Crystal record: WNiB (Cmcm)

WNiB was built from TaNiB (Cmcm) by replacing Ta by W.

Method
r2SCAN: meta-GGA DFT, gave the structure
PBEsol: plane-wave DFT, relaxed for itself

Computing times, on virtual CPUs of a shared AMD EPYC server
Method | k-points | One run
r2SCAN | 13×12×12 | 91 s on 1 CPU
PBEsol | 13×12×12 | 62 s on 1 CPU
r2SCAN+rVV10 | 13×12×12 | 50 s on 1 CPU
HSE06 | 11×10×10 | 41 s on 8 CPUs
One run is the wall time to compute the 6-atom cell from scratch, at fixed geometry with those k-points, plus any analysis of its bands, orbitals and charges, which differs between methods.

The properties listed below are for a state with no moment on Ni. The plasma energy is the unscreened one, from the bands' slopes on the Fermi surface, which was sampled on a fine grid of its own, and not on the k-mesh. It is not the plasmon's energy, which is shifted by transitions between bands. Among metals that have been measured, Drude fits to optical data mostly come within 10% of such values for simple and noble metals. They are up to about 40% lower for transition metals and their compounds, and lower still for strongly correlated ones. The mean over directions is a root mean square. Spin-orbit coupling can matter with W: in tests on metals with 5d elements, it lowered the plasma energy by 5% typically and 17% at most. The resistivity is only the part that phonons cause in a perfect, ordered crystal, by the Boltzmann equation with harmonic phonons and no thermal expansion. In tests, half of 74 compounds measured 1.1 to 2 times r2SCAN's value, or 1.2 to 2.1 times PBEsol's, in part from their defects. A quarter measured more, carbides often several times as much, and a few about a third less than was computed. Spin-orbit coupling is left out, and can matter with W: in tests with Ta, W, Re, Ir and Pt, leaving it out put the resistivity 4 to 36% low. The mean over directions is the inverse of the mean conductivity, and is near a polycrystal's value.

Structure
data_WNiB
_symmetry_space_group_name_H-M 'Cmcm'
_symmetry_Int_Tables_number 63
_cell_length_a 3.164
_cell_length_b 12.945
_cell_length_c 3.045
_cell_angle_alpha 90
_cell_angle_beta 90
_cell_angle_gamma 90
loop_
_atom_site_label
_atom_site_fract_x
_atom_site_fract_y
_atom_site_fract_z
B1 0 0.5372 0.25
Ni1 0 0.7051 0.25
W1 0 0.0941 0.75

Stability
At 0 K, r2SCAN finds no imaginary vibration in a supercell of 384 atoms.

Properties
Method | Formation energy (eV/atom) | Volume per atom (Å³) | Resistivity from phonons at 300 K (mean over directions), in μΩ cm | Drude plasma energy (mean over directions), in eV
r2SCAN | −0.277 | 10.40 | 15.6 | 5.09
PBEsol | −0.336 | 10.32 | 15.3 | 5.02

It has no band gap in r2SCAN, and the states at the Fermi level are mainly W d and Ni d. It has none in HSE06 either.